CsAg3Co4F12 (Amm2)

The starting structure is that of KNa3Mg4F12 (Pm), with Mg replaced by Co, K replaced by Cs, and Na replaced by Ag.

VASP relaxed the atoms and the lattice in PBE+U, with PBE PAW potentials (F, Co, Ag, Cs_sv), a 520 eV cutoff, Gaussian smearing of 0.05 eV, U = 3.32 eV on Co d and 4×3×4 k-points along the computed cell's own vectors. r2SCAN was run once at that geometry, with no U, from the same starting spins. The spins are collinear and spin–orbit coupling is left out, so no moment has an orbital part. An atom's moment is the part within a sphere round it, so the atoms' moments needn't add up to the cell's. In a test, such moments on V to Ni lay typically 0.2 to 0.4 μB from measured ordered moments. In a test, a search of spin orders like the one below ended with antiparallel spins for three in four known antiferromagnets, and with parallel ones for seven in eight ferromagnets.

Computing times, on virtual CPUs of a shared Intel Xeon server
Method | k-points | Work | Runs | Total CPU time
PBE+U (VASP) | 4×3×4 | 1 cell of 20 atoms, relaxed | 7 | 11 h
r2SCAN (VASP) | 4×3×4 | 1 cell of 20 atoms, fixed geometry | 1 | 17 h
A total includes any relaxation, mostly from another method's geometry, and further runs for band edges, spin states, other properties or references, whose cells and meshes can differ.

The PBE+U formation energy is against the pure elements, each relaxed by the same method but with no U on Co. It includes the fitted corrections of Wang et al. (2021) that the Materials Project uses: −0.462 eV for each F and −1.638 eV for each Co. In a test on known compounds, such values lay typically 0.05 eV per atom from measured enthalpies, and over 0.18 in one case of ten. It doesn't show whether the crystal is stable against other compounds.

The crystal is orthorhombic (Amm2). Its 20-atom cell in JSON:
{"lattice_angstrom": [[5.8054, 0.0, 0.0239], [0.0, 8.1733, 0.0], [0.003, 0.0, 5.8054]], "species": ["F", "F", "F", "F", "F", "F", "F", "F", "F", "F", "F", "F", "Co", "Co", "Co", "Co", "Ag", "Ag", "Ag", "Cs"], "fractional": [[0.2105, 0.2897, 0.2105], [0.2721, 0.7723, 0.7274], [0.7687, 0.7966, 0.7687], [0.7274, 0.2277, 0.2721], [0.7687, 0.2034, 0.7687], [0.7274, 0.7723, 0.2721], [0.2105, 0.7103, 0.2105], [0.2721, 0.2277, 0.7274], [0.5606, 0.5, 0.9884], [0.9884, 0.5, 0.5606], [0.4439, 0.0, 0.0486], [0.0486, 0.0, 0.4439], [0.0012, 0.2433, 0.4981], [0.4981, 0.7567, 0.0012], [0.0012, 0.7567, 0.4981], [0.4981, 0.2433, 0.0012], [0.9938, 0.5, 0.9938], [0.5059, 0.0, 0.5059], [0.0035, 0.0, 0.0035], [0.4992, 0.5, 0.4992]]}

Spin moments in μB, in the same order of atoms:
PBE+U: 0.00 0.00 0.00 0.00 0.00 0.00 0.00 0.00 0.00 0.00 0.00 0.00 2.78 2.78 −2.78 −2.78 0.00 0.00 0.00 0.00
r2SCAN: 0.00 0.00 0.00 0.00 0.00 0.00 0.00 0.00 0.00 0.00 0.00 0.00 2.74 2.74 −2.74 −2.74 0.00 0.00 0.00 0.00

Property | Method and value
Net spin moment of the 20-atom cell | PBE+U gives 0.00 μB, r2SCAN gives 0.00 μB
Formation energy | PBE+U gives −2.044 eV/atom
Volume | PBE+U gives 13.77 Å³ per atom

In PBE+U the state given has antiparallel spins that cancel, and a gap at the computed k-points. Its spins started with sizes of 4 μB on Co. The crystal was first relaxed from a start with parallel spins, and two other patterns of signs were then tried at that geometry. The lower lay 34 meV per atom of Co below the first state, so it was relaxed in its turn and is the one given. The first had parallel spins, with a net moment of 12.00 μB for this cell. An order that wasn't tried may lie lower. The relaxation kept the symmetry of the atoms and their starting spins. Any distortions of under 0.02 Å were then averaged out. The crystal started in the space group Pm and ended in Amm2. That change may belong to this one state at 0 K, and need not be seen in a sample.